Computed properties of Ta3VS10 (Pm)

This crystal was built from Ta3VO10 (Pm; itself made from Ta2O5 by substitution) by replacing O by S.

Structure relaxed by PBEsol in our DFT code. Also run on that structure: LAK (VASP). Relaxed separately: the machine-learned potential PET-MAD-S 1.6.

Computing times, on virtual CPUs of a shared Intel Xeon (Granite Rapids) server
Method | k-points | One run
PBEsol (our DFT code) | 5×5×2 | 1.9 min on 1 CPU
LAK (VASP) | 5×5×2 | not given
PET-MAD-S 1.6 | n/a | under 1 s on 1 CPU
One run is the wall time to compute the 14-atom cell from scratch, at fixed geometry with those k-points, plus any analysis of its bands, orbitals and charges, which differs between methods.

The cell's proportions changed by 31% as it relaxed. The formation energy's elemental references include the S8 molecule.

Band gap (eV): PBEsol gives 0.50, LAK gives 0.92
Formation energy (eV/atom): PBEsol gives −0.639
Volume per atom (Å³): PBEsol gives 26.41, PET-MAD-S 1.6 gives 28.17
Bulk modulus (GPa): PET-MAD-S 1.6 gives 18

In PBEsol the gap is indirect; the valence edge is mainly S p; the conduction edge is mainly V d and Ta d.

At 0 K, PBEsol finds it unstable, with imaginary vibration at the zone centre (down to 30i cm⁻¹).

data_Ta3VS10
_symmetry_space_group_name_H-M 'Pm'
_symmetry_Int_Tables_number 6
_cell_length_a 5.755
_cell_length_b 4.486
_cell_length_c 14.323
_cell_angle_alpha 90
_cell_angle_beta 90.15
_cell_angle_gamma 90
loop_
_atom_site_label
_atom_site_fract_x
_atom_site_fract_y
_atom_site_fract_z
S1 0.0363 0.5 0.825
S2 0.9699 0 0.6807
S3 0.9688 0 0.315
S4 0.9939 0.5 0.1778
S5 0.537 0 0.1422
S6 0.4858 0.5 0.3457
S7 0.4861 0.5 0.6462
S8 0.9698 0.5 0.4982
S9 0.0316 0 0.0079
S10 0.5197 0 0.8606
V1 0.8826 0 0.1508
Ta1 0.8914 0 0.8542
Ta2 0.1145 0.5 0.6511
Ta3 0.1127 0.5 0.3447